Relaxed structures: MgRhGa

In MgRhGa, every Ga atom was replaced by Al, Si or Zn. Each began in the structure of MgRhGa, and the atoms and the lattice relaxed within its symmetry.

MgRhGa (P-62m), relaxed in BLYP (VASP):
{"group": "P-62m", "cell": {"a": 6.806, "c": 3.899}, "sites": [["Ga", "3g", 0, 0.7394, 0.5], ["Mg", "3f", 0, 0.4091, 0], ["Rh", "1a", 0, 0, 0], ["Rh", "2d", "1/3", "2/3", 0.5]]}

MgRhGa (P-62m), relaxed in r2SCAN (our DFT code):
{"group": "P-62m", "cell": {"a": 6.521, "c": 3.953}, "sites": [["Ga", "3g", 0, 0.7484, 0.5], ["Mg", "3f", 0, 0.4187, 0], ["Rh", "1a", 0, 0, 0], ["Rh", "2d", "1/3", "2/3", 0.5]]}

MgRhAl (P-62m), relaxed in BLYP (VASP):
{"group": "P-62m", "cell": {"a": 6.646, "c": 4.001}, "sites": [["Al", "3g", 0, 0.7472, 0.5], ["Mg", "3f", 0, 0.415, 0], ["Rh", "1a", 0, 0, 0], ["Rh", "2d", "1/3", "2/3", 0.5]]}

MgRhAl (P-62m), relaxed in r2SCAN (our DFT code):
{"group": "P-62m", "cell": {"a": 6.452, "c": 4.026}, "sites": [["Al", "3g", 0, 0.752, 0.5], ["Mg", "3f", 0, 0.4213, 0], ["Rh", "1a", 0, 0, 0], ["Rh", "2d", "1/3", "2/3", 0.5]]}

MgRhSi (P-62m), relaxed in BLYP (VASP):
{"group": "P-62m", "cell": {"a": 6.508, "c": 3.965}, "sites": [["Mg", "3f", 0, 0.4133, 0], ["Rh", "1a", 0, 0, 0], ["Rh", "2d", "1/3", "2/3", 0.5], ["Si", "3g", 0, 0.746, 0.5]]}

MgRhSi (P-62m), relaxed in r2SCAN (our DFT code):
{"group": "P-62m", "cell": {"a": 6.28, "c": 3.989}, "sites": [["Mg", "3f", 0, 0.4224, 0], ["Rh", "1a", 0, 0, 0], ["Rh", "2d", "1/3", "2/3", 0.5], ["Si", "3g", 0, 0.7552, 0.5]]}

MgRhZn (P-62m), unstable to distortion according to a learned potential, relaxed in BLYP (VASP):
{"group": "P-62m", "cell": {"a": 6.776, "c": 3.873}, "sites": [["Mg", "3f", 0, 0.413, 0], ["Rh", "1a", 0, 0, 0], ["Rh", "2d", "1/3", "2/3", 0.5], ["Zn", "3g", 0, 0.7451, 0.5]]}

MgRhZn (P-62m), unstable to distortion according to a learned potential, relaxed in r2SCAN (our DFT code):
{"group": "P-62m", "cell": {"a": 6.449, "c": 3.962}, "sites": [["Mg", "3f", 0, 0.4243, 0], ["Rh", "1a", 0, 0, 0], ["Rh", "2d", "1/3", "2/3", 0.5], ["Zn", "3g", 0, 0.756, 0.5]]}

MgRhSi (P-62m), held on the lattice of MgRhGa, relaxed in PBEsol (our DFT code):
{"group": "P-62m", "cell": {"a": 6.552, "c": 3.884}, "sites": [["Mg", "3f", 0, 0.4112, 0], ["Rh", "1a", 0, 0, 0], ["Rh", "2d", "1/3", "2/3", 0.5], ["Si", "3g", 0, 0.7465, 0.5]]}

MgRhSi (P-62m), held on the lattice of MgRhGa, relaxed in BLYP (VASP):
{"group": "P-62m", "cell": {"a": 6.806, "c": 3.899}, "sites": [["Mg", "3f", 0, 0.4014, 0], ["Rh", "1a", 0, 0, 0], ["Rh", "2d", "1/3", "2/3", 0.5], ["Si", "3g", 0, 0.7355, 0.5]]}

MgRhSi (P-62m), held on the lattice of MgRhGa, relaxed in r2SCAN (our DFT code):
{"group": "P-62m", "cell": {"a": 6.521, "c": 3.953}, "sites": [["Mg", "3f", 0, 0.4133, 0], ["Rh", "1a", 0, 0, 0], ["Rh", "2d", "1/3", "2/3", 0.5], ["Si", "3g", 0, 0.7494, 0.5]]}
